Relaxed structures: SrIn2O4

A uniaxial stress strained SrIn2O4 along [001]. Positive strain is tensile. The atoms and the rest of the lattice relaxed, so that the only stress is the imposed one.

SrIn2O4 (Pnma), relaxed in r2SCAN+rVV10:
{"group": "Pnma", "cell": {"a": 9.807, "b": 3.267, "c": 11.495}, "sites": [["In", "4c", 0.0701, 0.25, 0.6111], ["In", "4c", 0.0809, 0.25, 0.1062], ["O", "4c", 0.022, 0.75, 0.2174], ["O", "4c", 0.0805, 0.25, 0.4252], ["O", "4c", 0.1215, 0.75, 0.9791], ["O", "4c", 0.2071, 0.75, 0.6671], ["Sr", "4c", 0.2444, 0.25, 0.8472]]}

SrIn2O4 (Pnma), -1.2% uniaxial strain along [001], relaxed in r2SCAN:
{"group": "Pnma", "cell": {"a": 9.89, "b": 3.287, "c": 11.392}, "sites": [["In", "4c", 0.07, 0.25, 0.6115], ["In", "4c", 0.0809, 0.25, 0.1064], ["O", "4c", 0.0224, 0.75, 0.2172], ["O", "4c", 0.0803, 0.25, 0.4248], ["O", "4c", 0.1207, 0.75, 0.9786], ["O", "4c", 0.2071, 0.75, 0.6666], ["Sr", "4c", 0.2452, 0.25, 0.848]]}

SrIn2O4 (Pnma), -1.2% uniaxial strain along [001], relaxed in PBEsol:
{"group": "Pnma", "cell": {"a": 9.85, "b": 3.286, "c": 11.362}, "sites": [["In", "4c", 0.0707, 0.25, 0.6113], ["In", "4c", 0.0808, 0.25, 0.1065], ["O", "4c", 0.0227, 0.75, 0.2174], ["O", "4c", 0.0811, 0.25, 0.4243], ["O", "4c", 0.1219, 0.75, 0.9781], ["O", "4c", 0.2072, 0.75, 0.6685], ["Sr", "4c", 0.2453, 0.25, 0.848]]}

SrIn2O4 (Pnma), -1.2% uniaxial strain along [001], relaxed in r2SCAN+rVV10:
{"group": "Pnma", "cell": {"a": 9.848, "b": 3.278, "c": 11.353}, "sites": [["In", "4c", 0.0707, 0.25, 0.6113], ["In", "4c", 0.0806, 0.25, 0.1065], ["O", "4c", 0.0218, 0.75, 0.2173], ["O", "4c", 0.0802, 0.25, 0.4244], ["O", "4c", 0.1214, 0.75, 0.9788], ["O", "4c", 0.2075, 0.75, 0.6669], ["Sr", "4c", 0.2454, 0.25, 0.8479]]}

SrIn2O4 (Pnma), +1.2% uniaxial strain along [001], relaxed in r2SCAN:
{"group": "Pnma", "cell": {"a": 9.812, "b": 3.266, "c": 11.669}, "sites": [["In", "4c", 0.069, 0.25, 0.6111], ["In", "4c", 0.0815, 0.25, 0.1058], ["O", "4c", 0.0228, 0.75, 0.2171], ["O", "4c", 0.0807, 0.25, 0.4261], ["O", "4c", 0.121, 0.75, 0.9791], ["O", "4c", 0.2063, 0.75, 0.6665], ["Sr", "4c", 0.2433, 0.25, 0.8467]]}

SrIn2O4 (Pnma), +1.2% uniaxial strain along [001], relaxed in PBEsol:
{"group": "Pnma", "cell": {"a": 9.77, "b": 3.265, "c": 11.638}, "sites": [["In", "4c", 0.0696, 0.25, 0.611], ["In", "4c", 0.0814, 0.25, 0.1059], ["O", "4c", 0.023, 0.75, 0.2173], ["O", "4c", 0.0816, 0.25, 0.4257], ["O", "4c", 0.1222, 0.75, 0.9786], ["O", "4c", 0.2063, 0.75, 0.6684], ["Sr", "4c", 0.2432, 0.25, 0.8467]]}

SrIn2O4 (Pnma), +1.2% uniaxial strain along [001], relaxed in r2SCAN+rVV10:
{"group": "Pnma", "cell": {"a": 9.771, "b": 3.257, "c": 11.629}, "sites": [["In", "4c", 0.0697, 0.25, 0.611], ["In", "4c", 0.0812, 0.25, 0.1059], ["O", "4c", 0.0222, 0.75, 0.2173], ["O", "4c", 0.0808, 0.25, 0.4258], ["O", "4c", 0.1216, 0.75, 0.9793], ["O", "4c", 0.2067, 0.75, 0.667], ["Sr", "4c", 0.2435, 0.25, 0.8466]]}

SrIn2O4 (Pnma), +2.4% uniaxial strain along [001], relaxed in r2SCAN:
{"group": "Pnma", "cell": {"a": 9.776, "b": 3.256, "c": 11.807}, "sites": [["In", "4c", 0.0687, 0.25, 0.611], ["In", "4c", 0.0817, 0.25, 0.1054], ["O", "4c", 0.0229, 0.75, 0.2169], ["O", "4c", 0.0808, 0.25, 0.4266], ["O", "4c", 0.1212, 0.75, 0.9793], ["O", "4c", 0.206, 0.75, 0.6663], ["Sr", "4c", 0.2424, 0.25, 0.8461]]}

SrIn2O4 (Pnma), +2.4% uniaxial strain along [001], relaxed in PBEsol:
{"group": "Pnma", "cell": {"a": 9.733, "b": 3.256, "c": 11.776}, "sites": [["In", "4c", 0.0692, 0.25, 0.6108], ["In", "4c", 0.0817, 0.25, 0.1055], ["O", "4c", 0.023, 0.75, 0.2171], ["O", "4c", 0.0817, 0.25, 0.4262], ["O", "4c", 0.1224, 0.75, 0.9788], ["O", "4c", 0.206, 0.75, 0.6682], ["Sr", "4c", 0.2423, 0.25, 0.8461]]}

SrIn2O4 (Pnma), +2.4% uniaxial strain along [001], relaxed in r2SCAN+rVV10:
{"group": "Pnma", "cell": {"a": 9.735, "b": 3.247, "c": 11.767}, "sites": [["In", "4c", 0.0693, 0.25, 0.6108], ["In", "4c", 0.0815, 0.25, 0.1055], ["O", "4c", 0.0224, 0.75, 0.2172], ["O", "4c", 0.0809, 0.25, 0.4263], ["O", "4c", 0.1218, 0.75, 0.9795], ["O", "4c", 0.2063, 0.75, 0.6669], ["Sr", "4c", 0.2427, 0.25, 0.846]]}

SrIn2O4 (Pnma), +2.4% uniaxial strain along [001], other dimensions held, relaxed in r2SCAN:
{"group": "Pnma", "cell": {"a": 9.85, "b": 3.276, "c": 11.807}, "sites": [["In", "4c", 0.0681, 0.25, 0.6112], ["In", "4c", 0.0818, 0.25, 0.1054], ["O", "4c", 0.0234, 0.75, 0.2168], ["O", "4c", 0.0805, 0.25, 0.4266], ["O", "4c", 0.1203, 0.75, 0.9791], ["O", "4c", 0.2057, 0.75, 0.6658], ["Sr", "4c", 0.2425, 0.25, 0.8466]]}

SrIn2O4 (Pnma), +2.4% uniaxial strain along [001], other dimensions held, relaxed in PBEsol:
{"group": "Pnma", "cell": {"a": 9.809, "b": 3.276, "c": 11.776}, "sites": [["In", "4c", 0.0686, 0.25, 0.6111], ["In", "4c", 0.0818, 0.25, 0.1055], ["O", "4c", 0.0237, 0.75, 0.2169], ["O", "4c", 0.0815, 0.25, 0.4263], ["O", "4c", 0.1215, 0.75, 0.9785], ["O", "4c", 0.2057, 0.75, 0.6677], ["Sr", "4c", 0.2424, 0.25, 0.8466]]}

SrIn2O4 (Pnma), +2.4% uniaxial strain along [001], other dimensions held, relaxed in r2SCAN+rVV10:
{"group": "Pnma", "cell": {"a": 9.808, "b": 3.267, "c": 11.767}, "sites": [["In", "4c", 0.0687, 0.25, 0.611], ["In", "4c", 0.0816, 0.25, 0.1055], ["O", "4c", 0.0229, 0.75, 0.217], ["O", "4c", 0.0806, 0.25, 0.4264], ["O", "4c", 0.1209, 0.75, 0.9792], ["O", "4c", 0.2061, 0.75, 0.6663], ["Sr", "4c", 0.2428, 0.25, 0.8465]]}
